Relaxed structures: Sc2BiFeO6

Biaxial strain was applied to Sc2BiFeO6 in the (001) plane. Positive strain is tensile. Indices refer to the conventional cell of the ordered crystal (Cm). The atoms and the rest of the lattice relaxed, so that the only stress is the imposed one.

Sc2BiFeO6 (Cm), -2% biaxial strain in the (001) plane, spin-polarized, relaxed in PBEsol (VASP):
{"group": "Cm", "cell": {"a": 8.241, "b": 5.881, "c": 6.829, "beta": 90.16}, "sites": [["Bi", "2a", 0.1087, 0.5, 0.2256], ["Fe", "2a", 0.4928, 0.5, 0.4781], ["O", "2a", 0.3734, 0.5, 0.2334], ["O", "2a", 0.3767, 0.5, 0.7119], ["O", "4b", 0.1114, 0.2641, 0.4939], ["O", "4b", 0.1252, 0.2691, 0.9515], ["Sc", "2a", 0.1397, 0.5, 0.7206], ["Sc", "2a", 0.49, 0.5, 0.9668]]}

Sc2BiFeO6 (Cm), -1% biaxial strain in the (001) plane, spin-polarized, relaxed in PBEsol (VASP):
{"group": "Cm", "cell": {"a": 8.325, "b": 5.941, "c": 6.787, "beta": 90.17}, "sites": [["Bi", "2a", 0.1117, 0.5, 0.2252], ["Fe", "2a", 0.4941, 0.5, 0.4785], ["O", "2a", 0.3743, 0.5, 0.2328], ["O", "2a", 0.3759, 0.5, 0.7121], ["O", "4b", 0.1094, 0.2639, 0.4948], ["O", "4b", 0.1233, 0.2697, 0.9511], ["Sc", "2a", 0.1408, 0.5, 0.7205], ["Sc", "2a", 0.4921, 0.5, 0.9663]]}

Sc2BiFeO6 (Cm), +1% biaxial strain in the (001) plane, spin-polarized, relaxed in PBEsol (VASP):
{"group": "Cm", "cell": {"a": 8.493, "b": 6.061, "c": 6.703, "beta": 90.23}, "sites": [["Bi", "2a", 0.3819, 0, 0.7756], ["Fe", "2a", 0.0037, 0, 0.5205], ["O", "2a", 0.1235, 0, 0.7688], ["O", "2a", 0.1256, 0, 0.2874], ["O", "4b", 0.3805, 0.2288, 0.0495], ["O", "4b", 0.3944, 0.2368, 0.5034], ["Sc", "2a", 0.0038, 0, 0.035], ["Sc", "2a", 0.3573, 0, 0.2798]]}

Sc2BiFeO6 (Cm), +2% biaxial strain in the (001) plane, spin-polarized, relaxed in PBEsol (VASP):
{"group": "Cm", "cell": {"a": 8.578, "b": 6.121, "c": 6.662, "beta": 90.27}, "sites": [["Bi", "2a", 0.1216, 0.5, 0.2239], ["Fe", "2a", 0.4972, 0.5, 0.4799], ["O", "2a", 0.3735, 0.5, 0.7128], ["O", "2a", 0.378, 0.5, 0.2302], ["O", "4b", 0.1036, 0.2629, 0.4977], ["O", "4b", 0.1176, 0.272, 0.9505], ["Sc", "2a", 0.1434, 0.5, 0.72], ["Sc", "2a", 0.4982, 0.5, 0.9642]]}

Sc2BiFeO6 (Cm), +2% biaxial strain in the (001) plane, other dimensions held, spin-polarized, relaxed in PBEsol (VASP):
{"group": "Cm", "cell": {"a": 8.578, "b": 6.121, "c": 6.745, "beta": 90.2}, "sites": [["Bi", "2a", 0.1238, 0.5, 0.224], ["Fe", "2a", 0.4969, 0.5, 0.4807], ["O", "2a", 0.3739, 0.5, 0.7129], ["O", "2a", 0.3801, 0.5, 0.2304], ["O", "4b", 0.1028, 0.264, 0.4976], ["O", "4b", 0.1167, 0.2728, 0.9503], ["Sc", "2a", 0.1431, 0.5, 0.7201], ["Sc", "2a", 0.4975, 0.5, 0.9634]]}
